Relaxed structures: MgCdO2

In MgCdO2, every Cd atom was replaced by Zn or Hg. Each began in the structure of MgCdO2, and the atoms and the lattice relaxed within its symmetry.

MgCdO2 (Pmmn), relaxed in PBEsol (VASP):
{"group": "Pmmn", "origin": 2, "cell": {"a": 3.124, "b": 4.505, "c": 6.414}, "sites": [["Cd", "2a", 0.25, 0.25, 0.3699], ["Mg", "2a", 0.25, 0.25, 0.8845], ["O", "2b", 0.25, 0.75, 0.3459], ["O", "2b", 0.25, 0.75, 0.8997]]}

MgCdO2 (Pmmn), relaxed in BEEF-vdW (VASP):
{"group": "Pmmn", "origin": 2, "cell": {"a": 3.171, "b": 4.584, "c": 6.536}, "sites": [["Cd", "2a", 0.25, 0.25, 0.3693], ["Mg", "2a", 0.25, 0.25, 0.8857], ["O", "2b", 0.25, 0.75, 0.3436], ["O", "2b", 0.25, 0.75, 0.9009]]}

MgZnO2 (Pmmn), relaxed in r2SCAN (VASP):
{"group": "Pmmn", "origin": 2, "cell": {"a": 3.003, "b": 4.232, "c": 5.988}, "sites": [["Mg", "2a", 0.25, 0.25, 0.874], ["O", "2b", 0.25, 0.75, 0.37], ["O", "2b", 0.25, 0.75, 0.882], ["Zn", "2a", 0.25, 0.25, 0.3724]]}

MgZnO2 (Pmmn), relaxed in BEEF-vdW (VASP):
{"group": "Pmmn", "origin": 2, "cell": {"a": 3.055, "b": 4.307, "c": 6.093}, "sites": [["Mg", "2a", 0.25, 0.25, 0.8743], ["O", "2b", 0.25, 0.75, 0.3689], ["O", "2b", 0.25, 0.75, 0.8826], ["Zn", "2a", 0.25, 0.25, 0.3732]]}

MgHgO2 (Pmmn), relaxed in PBEsol (VASP):
{"group": "Pmmn", "origin": 2, "cell": {"a": 3.206, "b": 4.207, "c": 7.242}, "sites": [["Hg", "2a", 0.25, 0.25, 0.3551], ["Mg", "2a", 0.25, 0.25, 0.9001], ["O", "2b", 0.25, 0.75, 0.3054], ["O", "2b", 0.25, 0.75, 0.9116]]}

MgHgO2 (Pmmn), relaxed in BEEF-vdW (VASP):
{"group": "Pmmn", "origin": 2, "cell": {"a": 3.271, "b": 4.245, "c": 7.586}, "sites": [["Hg", "2a", 0.25, 0.25, 0.3494], ["Mg", "2a", 0.25, 0.25, 0.9043], ["O", "2b", 0.25, 0.75, 0.295], ["O", "2b", 0.25, 0.75, 0.9148]]}

MgHgO2 (Pmmn), held on the lattice of MgCdO2, relaxed in r2SCAN (VASP):
{"group": "Pmmn", "origin": 2, "cell": {"a": 3.119, "b": 4.513, "c": 6.426}, "sites": [["Hg", "2a", 0.25, 0.25, 0.3699], ["Mg", "2a", 0.25, 0.25, 0.889], ["O", "2b", 0.25, 0.75, 0.3286], ["O", "2b", 0.25, 0.75, 0.9089]]}

MgHgO2 (Pmmn), held on the lattice of MgCdO2, relaxed in PBEsol (VASP):
{"group": "Pmmn", "origin": 2, "cell": {"a": 3.124, "b": 4.505, "c": 6.414}, "sites": [["Hg", "2a", 0.25, 0.25, 0.3697], ["Mg", "2a", 0.25, 0.25, 0.8876], ["O", "2b", 0.25, 0.75, 0.3306], ["O", "2b", 0.25, 0.75, 0.9086]]}

MgHgO2 (Pmmn), held on the lattice of MgCdO2, relaxed in BEEF-vdW (VASP):
{"group": "Pmmn", "origin": 2, "cell": {"a": 3.171, "b": 4.584, "c": 6.536}, "sites": [["Hg", "2a", 0.25, 0.25, 0.3704], ["Mg", "2a", 0.25, 0.25, 0.8894], ["O", "2b", 0.25, 0.75, 0.3268], ["O", "2b", 0.25, 0.75, 0.9093]]}
